Computed properties of Ti3VC2N2 (Cm)

The starting structure is that of TiN (Fm-3m), with 1/4 of the Ti replaced by V and 1/2 of the N replaced by C in one ordered arrangement.

How was it computed?
We optimised the atoms and lattice with plane-wave PBEsol in Quantum ESPRESSO, keeping the symmetry. For comparison we relaxed it with the machine-learned potential PET-MAD-S 1.6.

Computing times, on virtual CPUs of a shared server
Method | k-points | One run
PBEsol (Quantum ESPRESSO) | 14×14×8 | 3.2 min on 16 CPUs
r2SCAN+rVV10 (VASP) | 14×14×8 | not given
PET-MAD-S 1.6 | n/a | under 1 s on 1 CPU
One run is the wall time to compute the 8-atom cell from scratch, at fixed geometry with those k-points, plus any analysis of its bands, orbitals and charges, which differs between methods.

The density of states is a broadened average over interpolated bands, and can be 20% or more from the value at the Fermi level itself. The formation energy's elemental references include diamond-cubic C.

Where are the atoms?
The crystal is monoclinic (Cm). Its primitive cell in POSCAR format:
Ti3VC2N2
1.0
-5.1692 -0.0001 0.0003
-4.3146 -2.8469 0.0003
0.8475 0.2544 5.0694
C N Ti V
2 2 3 1
Direct
0.3723 0.3723 0.1286
0.8736 0.8736 0.6205
0.6256 0.6256 0.8776
0.1266 0.1266 0.3728
0.9979 0.9979 0.9997
0.2484 0.2484 0.7488
0.4995 0.4995 0.4977
0.7561 0.7561 0.2543

What does the calculation predict?
Method | Formation energy (eV/atom) | Volume per atom (Å³) | Bulk modulus (GPa) | Density of states at E_F (states/eV per atom)
PBEsol | −1.325 | 9.33 | n/a | 0.41
PET-MAD-S 1.6 | −1.405 | 9.61 | 268 | n/a

It has no band gap in PBEsol, and the states at the Fermi level are mainly Ti d and V d.

What is known of its stability?
At 0 K, PET-MAD-S 1.6 finds no imaginary vibration in a supercell of 64 atoms.